Relaxed structures: Lu2O2Se

Films of Lu2O2Se with (11-20) faces were cut to different thicknesses. Each has the bulk's composition, and bare surfaces. Indices refer to the conventional cell of the ordered crystal (P63/mmc). The in-plane lattice was held at the bulk's, and all atoms relaxed.

Lu2O2Se (P63/mmc), relaxed in PBEsol:
{"group": "P6_3/mmc", "cell": {"a": 3.714, "c": 13.302}, "sites": [["Lu", "4f", "1/3", "2/3", 0.1044], ["O", "4f", "1/3", "2/3", 0.5635], ["Se", "2b", 0, 0, 0.25]]}

Lu2O2Se (P63/mmc), relaxed in r2SCAN+D3(BJ):
{"group": "P6_3/mmc", "cell": {"a": 3.725, "c": 13.343}, "sites": [["Lu", "4f", "1/3", "2/3", 0.1043], ["O", "4f", "1/3", "2/3", 0.5633], ["Se", "2b", 0, 0, 0.25]]}

The (11-20) surface of Lu2O2Se (P63/mmc), 3.7 Å film, relaxed in HSE06:
20
Lattice="13.4361 0 0 0 6.4938 0 0 0 14.857" pbc="T T F"
Se 10.077 2.762 6.161
Se 3.359 3.732 6.161
O 0.75 1.109 6.486
O 5.968 1.109 6.486
O 7.468 5.385 6.486
O 12.686 5.385 6.486
Lu 8.098 0.892 6.835
Lu 12.056 0.892 6.835
Lu 1.38 5.602 6.835
Lu 5.338 5.602 6.835
Lu 1.38 2.355 8.022
Lu 5.338 2.355 8.022
Lu 8.098 4.139 8.022
Lu 12.056 4.139 8.022
O 7.468 2.138 8.371
O 12.686 2.138 8.371
O 0.75 4.356 8.371
O 5.968 4.356 8.371
Se 3.359 0.485 8.696
Se 10.077 6.009 8.696

The (11-20) surface of Lu2O2Se (P63/mmc), 3.7 Å film, relaxed in PBEsol:
20
Lattice="13.3022 0 0 0 6.4326 0 0 0 14.857" pbc="T T F"
Se 9.977 2.757 6.196
Se 3.326 3.676 6.196
O 0.743 1.11 6.473
O 5.909 1.11 6.473
O 7.394 5.322 6.473
O 12.56 5.322 6.473
Lu 8.024 0.886 6.841
Lu 11.929 0.886 6.841
Lu 1.373 5.547 6.841
Lu 5.278 5.547 6.841
Lu 1.373 2.33 8.016
Lu 5.278 2.33 8.016
Lu 8.024 4.102 8.016
Lu 11.929 4.102 8.016
O 7.394 2.106 8.384
O 12.56 2.106 8.384
O 0.743 4.327 8.384
O 5.909 4.327 8.384
Se 3.326 0.459 8.661
Se 9.977 5.973 8.661

The (11-20) surface of Lu2O2Se (P63/mmc), 3.7 Å film, relaxed in r2SCAN:
20
Lattice="13.3929 0 0 0 6.4757 0 0 0 14.857" pbc="T T F"
Se 10.045 2.754 6.176
Se 3.348 3.722 6.176
O 0.746 1.112 6.479
O 5.95 1.112 6.479
O 7.442 5.363 6.479
O 12.647 5.363 6.479
Lu 8.075 0.887 6.842
Lu 12.014 0.887 6.842
Lu 1.379 5.588 6.842
Lu 5.318 5.588 6.842
Lu 1.379 2.35 8.015
Lu 5.318 2.35 8.015
Lu 8.075 4.125 8.015
Lu 12.014 4.125 8.015
O 7.442 2.126 8.378
O 12.647 2.126 8.378
O 0.746 4.35 8.378
O 5.95 4.35 8.378
Se 3.348 0.484 8.681
Se 10.045 5.992 8.681

The (11-20) surface of Lu2O2Se (P63/mmc), 3.7 Å film, relaxed in r2SCAN+D3(BJ):
20
Lattice="13.3428 0 0 0 6.4518 0 0 0 14.857" pbc="T T F"
Se 10.007 2.756 6.17
Se 3.336 3.696 6.17
O 0.746 1.113 6.475
O 5.925 1.113 6.475
O 7.418 5.339 6.475
O 12.597 5.339 6.475
Lu 8.047 0.886 6.836
Lu 11.967 0.886 6.836
Lu 1.376 5.566 6.836
Lu 5.296 5.566 6.836
Lu 1.376 2.34 8.021
Lu 5.296 2.34 8.021
Lu 8.047 4.112 8.021
Lu 11.967 4.112 8.021
O 7.418 2.113 8.382
O 12.597 2.113 8.382
O 0.746 4.339 8.382
O 5.925 4.339 8.382
Se 3.336 0.47 8.687
Se 10.007 5.982 8.687

The (11-20) surface of Lu2O2Se (P63/mmc), 5.6 Å film, relaxed in HSE06:
30
Lattice="13.4361 0 0 0 6.4938 0 0 0 16.714" pbc="T T F"
Se 10.077 2.785 5.93
Se 3.359 3.709 5.93
Lu 8.041 0.998 6.612
Lu 12.113 0.998 6.612
O 0.817 1.07 6.621
O 5.901 1.07 6.621
O 7.535 5.423 6.621
O 12.619 5.423 6.621
Lu 1.323 5.496 6.612
Lu 5.395 5.496 6.612
Se 3.359 0.132 8.357
Lu 1.404 2.202 8.357
Lu 5.314 2.202 8.357
O 7.612 2.17 8.357
O 12.542 2.17 8.357
O 0.894 4.323 8.357
O 5.824 4.323 8.357
Lu 8.122 4.291 8.357
Lu 12.032 4.291 8.357
Se 10.077 6.362 8.357
Lu 8.041 0.998 10.102
Lu 12.113 0.998 10.102
O 0.817 1.07 10.093
O 5.901 1.07 10.093
O 7.535 5.423 10.093
O 12.619 5.423 10.093
Lu 1.323 5.496 10.102
Lu 5.395 5.496 10.102
Se 10.077 2.785 10.784
Se 3.359 3.709 10.784

The (11-20) surface of Lu2O2Se (P63/mmc), 5.6 Å film, relaxed in PBEsol:
30
Lattice="13.3022 0 0 0 6.4326 0 0 0 16.714" pbc="T T F"
Se 9.977 2.822 6.04
Se 3.326 3.611 6.04
Lu 7.96 0.997 6.631
Lu 11.994 0.997 6.631
O 0.825 1.065 6.62
O 5.826 1.065 6.62
Lu 1.308 5.436 6.631
Lu 5.343 5.436 6.631
O 7.476 5.368 6.62
O 12.477 5.368 6.62
Se 3.326 0.105 8.357
O 7.519 2.147 8.357
O 12.435 2.147 8.357
Lu 1.42 2.187 8.357
Lu 5.231 2.187 8.357
Lu 8.071 4.246 8.357
Lu 11.883 4.246 8.357
O 0.868 4.285 8.357
O 5.783 4.285 8.357
Se 9.977 6.327 8.357
Lu 7.96 0.997 10.083
Lu 11.994 0.997 10.083
O 0.825 1.065 10.094
O 5.826 1.065 10.094
Lu 1.308 5.436 10.083
Lu 5.343 5.436 10.083
O 7.476 5.368 10.094
O 12.477 5.368 10.094
Se 9.977 2.822 10.674
Se 3.326 3.611 10.674

The (11-20) surface of Lu2O2Se (P63/mmc), 5.6 Å film, relaxed in r2SCAN:
30
Lattice="13.3929 0 0 0 6.4757 0 0 0 16.714" pbc="T T F"
Se 10.045 2.796 5.965
Se 3.348 3.68 5.965
Lu 8.017 0.996 6.619
Lu 12.072 0.996 6.619
O 0.817 1.071 6.621
O 5.879 1.071 6.621
O 7.514 5.404 6.621
O 12.576 5.404 6.621
Lu 1.321 5.479 6.619
Lu 5.376 5.479 6.619
Se 3.348 0.131 8.357
Lu 1.407 2.199 8.357
Lu 5.289 2.199 8.357
O 7.585 2.163 8.357
O 12.505 2.163 8.357
O 0.888 4.312 8.357
O 5.808 4.312 8.357
Lu 8.104 4.277 8.357
Lu 11.986 4.277 8.357
Se 10.045 6.344 8.357
Lu 8.017 0.996 10.095
Lu 12.072 0.996 10.095
O 0.817 1.071 10.093
O 5.879 1.071 10.093
O 7.514 5.404 10.093
O 12.576 5.404 10.093
Lu 1.321 5.479 10.095
Lu 5.376 5.479 10.095
Se 10.045 2.796 10.749
Se 3.348 3.68 10.749

The (11-20) surface of Lu2O2Se (P63/mmc), 5.6 Å film, relaxed in r2SCAN+D3(BJ):
30
Lattice="13.3428 0 0 0 6.4518 0 0 0 16.714" pbc="T T F"
Se 10.007 2.815 5.989
Se 3.336 3.637 5.989
Lu 7.987 0.997 6.618
Lu 12.027 0.997 6.618
O 0.819 1.07 6.616
O 5.852 1.07 6.616
O 7.491 5.382 6.616
O 12.524 5.382 6.616
Lu 1.316 5.455 6.618
Lu 5.356 5.455 6.618
Se 3.336 0.121 8.357
Lu 1.412 2.193 8.357
Lu 5.26 2.193 8.357
O 7.552 2.152 8.357
O 12.462 2.152 8.357
O 0.881 4.3 8.357
O 5.791 4.3 8.357
Lu 8.083 4.259 8.357
Lu 11.931 4.259 8.357
Se 10.007 6.331 8.357
Lu 7.987 0.997 10.096
Lu 12.027 0.997 10.096
O 0.819 1.07 10.098
O 5.852 1.07 10.098
O 7.491 5.382 10.098
O 12.524 5.382 10.098
Lu 1.316 5.455 10.096
Lu 5.356 5.455 10.096
Se 10.007 2.815 10.725
Se 3.336 3.637 10.725

The (11-20) surface of Lu2O2Se (P63/mmc), 7.4 Å film, relaxed in HSE06:
40
Lattice="13.4361 0 0 0 6.4938 0 0 0 18.5709" pbc="T T F"
Se 10.077 2.85 6.009
Se 3.359 3.644 6.009
O 0.797 1.071 6.586
O 5.921 1.071 6.586
O 7.515 5.423 6.586
O 12.639 5.423 6.586
Lu 8.06 0.996 6.667
Lu 12.094 0.996 6.667
Lu 1.342 5.498 6.667
Lu 5.376 5.498 6.667
Lu 1.402 2.215 8.265
Lu 5.316 2.215 8.265
Lu 8.12 4.279 8.265
Lu 12.034 4.279 8.265
Se 3.359 0.112 8.36
O 7.587 2.149 8.415
O 12.567 2.149 8.415
O 0.869 4.345 8.415
O 5.849 4.345 8.415
Se 10.077 6.382 8.36
O 0.869 1.098 10.156
O 5.849 1.098 10.156
Se 10.077 3.135 10.211
Se 3.359 3.359 10.211
O 7.587 5.396 10.156
O 12.567 5.396 10.156
Lu 8.12 1.032 10.306
Lu 12.034 1.032 10.306
Lu 1.402 5.462 10.306
Lu 5.316 5.462 10.306
Lu 1.342 2.251 11.904
Lu 5.376 2.251 11.904
Lu 8.06 4.243 11.904
Lu 12.094 4.243 11.904
O 7.515 2.176 11.985
O 12.639 2.176 11.985
O 0.797 4.318 11.985
O 5.921 4.318 11.985
Se 3.359 0.397 12.562
Se 10.077 6.097 12.562

The (11-20) surface of Lu2O2Se (P63/mmc), 7.4 Å film, relaxed in PBEsol:
40
Lattice="13.3022 0 0 0 6.4326 0 0 0 18.5709" pbc="T T F"
Se 9.977 2.863 6.095
Se 3.326 3.569 6.095
O 0.796 1.069 6.59
O 5.855 1.069 6.59
O 7.448 5.364 6.59
O 12.506 5.364 6.59
Lu 7.985 0.991 6.694
Lu 11.969 0.991 6.694
Lu 1.334 5.442 6.694
Lu 5.317 5.442 6.694
Lu 1.4 2.197 8.269
Lu 5.252 2.197 8.269
Lu 8.051 4.235 8.269
Lu 11.903 4.235 8.269
Se 3.326 0.107 8.368
O 7.513 2.125 8.428
O 12.441 2.125 8.428
O 0.862 4.308 8.428
O 5.79 4.308 8.428
Se 9.977 6.325 8.368
O 0.862 1.092 10.143
O 5.79 1.092 10.143
O 7.513 5.341 10.143
O 12.441 5.341 10.143
Se 9.977 3.109 10.202
Se 3.326 3.323 10.202
Lu 8.051 1.019 10.302
Lu 11.903 1.019 10.302
Lu 1.4 5.413 10.302
Lu 5.252 5.413 10.302
Lu 1.334 2.226 11.877
Lu 5.317 2.226 11.877
Lu 7.985 4.207 11.877
Lu 11.969 4.207 11.877
O 7.448 2.148 11.981
O 12.506 2.148 11.981
O 0.796 4.285 11.981
O 5.855 4.285 11.981
Se 3.326 0.353 12.476
Se 9.977 6.079 12.476

The (11-20) surface of Lu2O2Se (P63/mmc), 7.4 Å film, relaxed in r2SCAN:
40
Lattice="13.3929 0 0 0 6.4757 0 0 0 18.5709" pbc="T T F"
Se 10.045 2.854 6.037
Se 3.348 3.622 6.037
O 0.795 1.072 6.588
O 5.901 1.072 6.588
O 7.492 5.403 6.588
O 12.598 5.403 6.588
Lu 8.037 0.994 6.678
Lu 12.052 0.994 6.678
Lu 1.341 5.481 6.678
Lu 5.356 5.481 6.678
Lu 1.401 2.21 8.266
Lu 5.296 2.21 8.266
Lu 8.097 4.265 8.266
Lu 11.992 4.265 8.266
Se 3.348 0.114 8.36
O 7.563 2.142 8.421
O 12.527 2.142 8.421
O 0.866 4.334 8.421
O 5.83 4.334 8.421
Se 10.045 6.361 8.36
O 0.866 1.096 10.15
O 5.83 1.096 10.15
Se 10.045 3.124 10.211
Se 3.348 3.352 10.211
O 7.563 5.38 10.15
O 12.527 5.38 10.15
Lu 8.097 1.027 10.305
Lu 11.992 1.027 10.305
Lu 1.401 5.448 10.305
Lu 5.296 5.448 10.305
Lu 1.341 2.244 11.893
Lu 5.356 2.244 11.893
Lu 8.037 4.232 11.893
Lu 12.052 4.232 11.893
O 7.492 2.166 11.983
O 12.598 2.166 11.983
O 0.795 4.31 11.983
O 5.901 4.31 11.983
Se 3.348 0.384 12.534
Se 10.045 6.092 12.534

The (11-20) surface of Lu2O2Se (P63/mmc), 7.4 Å film, relaxed in r2SCAN+D3(BJ):
40
Lattice="13.3428 0 0 0 6.4518 0 0 0 18.5709" pbc="T T F"
Se 10.007 2.862 6.05
Se 3.336 3.59 6.05
O 0.796 1.072 6.583
O 5.876 1.072 6.583
O 7.467 5.38 6.583
O 12.547 5.38 6.583
Lu 8.009 0.993 6.676
Lu 12.006 0.993 6.676
Lu 1.337 5.459 6.676
Lu 5.334 5.459 6.676
Lu 1.399 2.203 8.266
Lu 5.272 2.203 8.266
Lu 8.071 4.249 8.266
Lu 11.943 4.249 8.266
Se 3.336 0.11 8.362
O 7.535 2.131 8.421
O 12.479 2.131 8.421
O 0.864 4.321 8.421
O 5.808 4.321 8.421
Se 10.007 6.342 8.362
O 0.864 1.095 10.15
O 5.808 1.095 10.15
Se 10.007 3.116 10.209
Se 3.336 3.336 10.209
O 7.535 5.357 10.15
O 12.479 5.357 10.15
Lu 8.071 1.023 10.305
Lu 11.943 1.023 10.305
Lu 1.399 5.429 10.305
Lu 5.272 5.429 10.305
Lu 1.337 2.233 11.895
Lu 5.334 2.233 11.895
Lu 8.009 4.219 11.895
Lu 12.006 4.219 11.895
O 7.467 2.154 11.988
O 12.547 2.154 11.988
O 0.796 4.298 11.988
O 5.876 4.298 11.988
Se 3.336 0.364 12.521
Se 10.007 6.088 12.521
